Relaxed structures: Al2SnTe

In Al2SnTe, every Te atom was replaced by S or Se. Each began in the structure of Al2SnTe, and the atoms and the lattice relaxed within its symmetry.

Al2SnSe (I-42d), held on the lattice of Al2SnTe, relaxed in r2SCAN:
{"group": "I-42d", "cell": {"a": 6.223, "c": 12.538}, "sites": [["Al", "8d", 0.2458, 0.75, 0.625], ["Se", "4b", 0, 0, 0.5], ["Sn", "4a", 0, 0, 0]]}

Al2SnSe (I-42d), held on the lattice of Al2SnTe, relaxed in PBEsol:
{"group": "I-42d", "cell": {"a": 6.199, "c": 12.482}, "sites": [["Al", "8d", 0.2437, 0.75, 0.625], ["Se", "4b", 0, 0, 0.5], ["Sn", "4a", 0, 0, 0]]}
